Relaxed structures: TiNbGaAl

In TiNbGaAl, every Nb atom was replaced by V, Hf or Ta. Each began in the structure of TiNbGaAl, and the atoms and the lattice relaxed within its symmetry.

TiNbGaAl (Pmmm), relaxed in vdW-DF-cx (VASP):
{"group": "Pmmm", "cell": {"a": 3.856, "b": 3.995, "c": 4.111}, "sites": [["Al", "1g", 0, 0.5, 0.5], ["Ga", "1d", 0.5, 0, 0.5], ["Nb", "1f", 0.5, 0.5, 0], ["Ti", "1a", 0, 0, 0]]}

TiNbGaAl (Pmmm), relaxed in TPSS (VASP):
{"group": "Pmmm", "cell": {"a": 3.882, "b": 4.004, "c": 4.103}, "sites": [["Al", "1g", 0, 0.5, 0.5], ["Ga", "1d", 0.5, 0, 0.5], ["Nb", "1f", 0.5, 0.5, 0], ["Ti", "1a", 0, 0, 0]]}

TiNbGaAl (Pmmm), relaxed in rMS-RPBEl (VASP):
{"group": "Pmmm", "cell": {"a": 3.919, "b": 4.001, "c": 4.12}, "sites": [["Al", "1g", 0, 0.5, 0.5], ["Ga", "1d", 0.5, 0, 0.5], ["Nb", "1f", 0.5, 0.5, 0], ["Ti", "1a", 0, 0, 0]]}

TiVGaAl (Pmmm), relaxed in PBEsol (our DFT code):
{"group": "Pmmm", "cell": {"a": 3.737, "b": 3.844, "c": 4.029}, "sites": [["Al", "1g", 0, 0.5, 0.5], ["Ga", "1d", 0.5, 0, 0.5], ["Ti", "1a", 0, 0, 0], ["V", "1f", 0.5, 0.5, 0]]}

TiVGaAl (Pmmm), relaxed in TPSS (VASP):
{"group": "Pmmm", "cell": {"a": 3.753, "b": 3.859, "c": 4.043}, "sites": [["Al", "1g", 0, 0.5, 0.5], ["Ga", "1d", 0.5, 0, 0.5], ["Ti", "1a", 0, 0, 0], ["V", "1f", 0.5, 0.5, 0]]}

TiVGaAl (Pmmm), relaxed in rMS-RPBEl (VASP):
{"group": "Pmmm", "cell": {"a": 3.798, "b": 3.894, "c": 4.054}, "sites": [["Al", "1g", 0, 0.5, 0.5], ["Ga", "1d", 0.5, 0, 0.5], ["Ti", "1a", 0, 0, 0], ["V", "1f", 0.5, 0.5, 0]]}

TiVGaAl (Pmmm), relaxed in HSE06 (our DFT code):
{"group": "Pmmm", "cell": {"a": 3.759, "b": 3.85, "c": 4.074}, "sites": [["Al", "1g", 0, 0.5, 0.5], ["Ga", "1d", 0.5, 0, 0.5], ["Ti", "1a", 0, 0, 0], ["V", "1f", 0.5, 0.5, 0]]}

TiVGaAl (Pmmm), relaxed in HISS (our DFT code):
{"group": "Pmmm", "cell": {"a": 3.719, "b": 3.828, "c": 4.132}, "sites": [["Al", "1g", 0, 0.5, 0.5], ["Ga", "1d", 0.5, 0, 0.5], ["Ti", "1a", 0, 0, 0], ["V", "1f", 0.5, 0.5, 0]]}

TiHfGaAl (Pmmm), relaxed in PBEsol (our DFT code):
{"group": "Pmmm", "cell": {"a": 4.042, "b": 4.058, "c": 4.072}, "sites": [["Al", "1d", 0.5, 0, 0.5], ["Ga", "1g", 0, 0.5, 0.5], ["Hf", "1f", 0.5, 0.5, 0], ["Ti", "1a", 0, 0, 0]]}

TiHfGaAl (Pmmm), relaxed in TPSS (VASP):
{"group": "Pmmm", "cell": {"a": 4.056, "b": 4.079, "c": 4.081}, "sites": [["Al", "1f", 0.5, 0.5, 0], ["Ga", "1g", 0, 0.5, 0.5], ["Hf", "1d", 0.5, 0, 0.5], ["Ti", "1a", 0, 0, 0]]}

TiHfGaAl (Pmmm), relaxed in rMS-RPBEl (VASP):
{"group": "Pmmm", "cell": {"a": 4.077, "b": 4.101, "c": 4.114}, "sites": [["Al", "1d", 0.5, 0, 0.5], ["Ga", "1g", 0, 0.5, 0.5], ["Hf", "1f", 0.5, 0.5, 0], ["Ti", "1a", 0, 0, 0]]}

TiHfGaAl (Pmmm), relaxed in HSE06 (our DFT code):
{"group": "Pmmm", "cell": {"a": 4.075, "b": 4.095, "c": 4.119}, "sites": [["Al", "1d", 0.5, 0, 0.5], ["Ga", "1g", 0, 0.5, 0.5], ["Hf", "1f", 0.5, 0.5, 0], ["Ti", "1a", 0, 0, 0]]}

TiHfGaAl (Pmmm), relaxed in HISS (our DFT code):
{"group": "Pmmm", "cell": {"a": 4.065, "b": 4.09, "c": 4.12}, "sites": [["Al", "1d", 0.5, 0, 0.5], ["Ga", "1g", 0, 0.5, 0.5], ["Hf", "1f", 0.5, 0.5, 0], ["Ti", "1a", 0, 0, 0]]}

TiTaGaAl (Pmmm), relaxed in PBEsol (our DFT code):
{"group": "Pmmm", "cell": {"a": 3.911, "b": 3.968, "c": 4.044}, "sites": [["Al", "1g", 0, 0.5, 0.5], ["Ga", "1d", 0.5, 0, 0.5], ["Ta", "1f", 0.5, 0.5, 0], ["Ti", "1a", 0, 0, 0]]}

TiTaGaAl (Pmmm), relaxed in vdW-DF-cx (VASP):
{"group": "Pmmm", "cell": {"a": 3.918, "b": 3.975, "c": 4.055}, "sites": [["Al", "1g", 0, 0.5, 0.5], ["Ga", "1d", 0.5, 0, 0.5], ["Ta", "1f", 0.5, 0.5, 0], ["Ti", "1a", 0, 0, 0]]}

TiTaGaAl (Pmmm), relaxed in TPSS (VASP):
{"group": "Pmmm", "cell": {"a": 3.936, "b": 3.984, "c": 4.046}, "sites": [["Al", "1g", 0, 0.5, 0.5], ["Ga", "1d", 0.5, 0, 0.5], ["Ta", "1f", 0.5, 0.5, 0], ["Ti", "1a", 0, 0, 0]]}

TiTaGaAl (Pmmm), relaxed in rMS-RPBEl (VASP):
{"group": "Pmmm", "cell": {"a": 3.949, "b": 3.996, "c": 4.078}, "sites": [["Al", "1g", 0, 0.5, 0.5], ["Ga", "1d", 0.5, 0, 0.5], ["Ta", "1f", 0.5, 0.5, 0], ["Ti", "1a", 0, 0, 0]]}

TiTaGaAl (Pmmm), relaxed in HSE06 (our DFT code):
{"group": "Pmmm", "cell": {"a": 3.948, "b": 3.983, "c": 4.066}, "sites": [["Al", "1g", 0, 0.5, 0.5], ["Ga", "1d", 0.5, 0, 0.5], ["Ta", "1f", 0.5, 0.5, 0], ["Ti", "1a", 0, 0, 0]]}

TiTaGaAl (Pmmm), relaxed in HISS (our DFT code):
{"group": "Pmmm", "cell": {"a": 3.942, "b": 3.961, "c": 4.063}, "sites": [["Al", "1g", 0, 0.5, 0.5], ["Ga", "1d", 0.5, 0, 0.5], ["Ta", "1f", 0.5, 0.5, 0], ["Ti", "1a", 0, 0, 0]]}

TiHfGaAl (Pmmm), held on the lattice of TiNbGaAl, relaxed in r2SCAN (our DFT code):
{"group": "Pmmm", "cell": {"a": 3.912, "b": 4.004, "c": 4.088}, "sites": [["Al", "1g", 0, 0.5, 0.5], ["Ga", "1d", 0.5, 0, 0.5], ["Hf", "1f", 0.5, 0.5, 0], ["Ti", "1a", 0, 0, 0]]}

TiHfGaAl (Pmmm), held on the lattice of TiNbGaAl, relaxed in PBEsol (our DFT code):
{"group": "Pmmm", "cell": {"a": 3.847, "b": 3.981, "c": 4.099}, "sites": [["Al", "1g", 0, 0.5, 0.5], ["Ga", "1d", 0.5, 0, 0.5], ["Hf", "1f", 0.5, 0.5, 0], ["Ti", "1a", 0, 0, 0]]}

TiHfGaAl (Pmmm), held on the lattice of TiNbGaAl, relaxed in TPSS (VASP):
{"group": "Pmmm", "cell": {"a": 3.883, "b": 4.004, "c": 4.103}, "sites": [["Al", "1g", 0, 0.5, 0.5], ["Ga", "1d", 0.5, 0, 0.5], ["Hf", "1f", 0.5, 0.5, 0], ["Ti", "1a", 0, 0, 0]]}

TiHfGaAl (Pmmm), held on the lattice of TiNbGaAl, relaxed in rMS-RPBEl (VASP):
{"group": "Pmmm", "cell": {"a": 3.918, "b": 4.002, "c": 4.121}, "sites": [["Al", "1g", 0, 0.5, 0.5], ["Ga", "1d", 0.5, 0, 0.5], ["Hf", "1f", 0.5, 0.5, 0], ["Ti", "1a", 0, 0, 0]]}

TiHfGaAl (Pmmm), held on the lattice of TiNbGaAl, relaxed in HSE06 (our DFT code):
{"group": "Pmmm", "cell": {"a": 3.922, "b": 4.009, "c": 4.067}, "sites": [["Al", "1g", 0, 0.5, 0.5], ["Ga", "1d", 0.5, 0, 0.5], ["Hf", "1f", 0.5, 0.5, 0], ["Ti", "1a", 0, 0, 0]]}

TiHfGaAl (Pmmm), held on the lattice of TiNbGaAl, relaxed in HISS (our DFT code):
{"group": "Pmmm", "cell": {"a": 3.917, "b": 3.988, "c": 4.063}, "sites": [["Al", "1g", 0, 0.5, 0.5], ["Ga", "1d", 0.5, 0, 0.5], ["Hf", "1f", 0.5, 0.5, 0], ["Ti", "1a", 0, 0, 0]]}
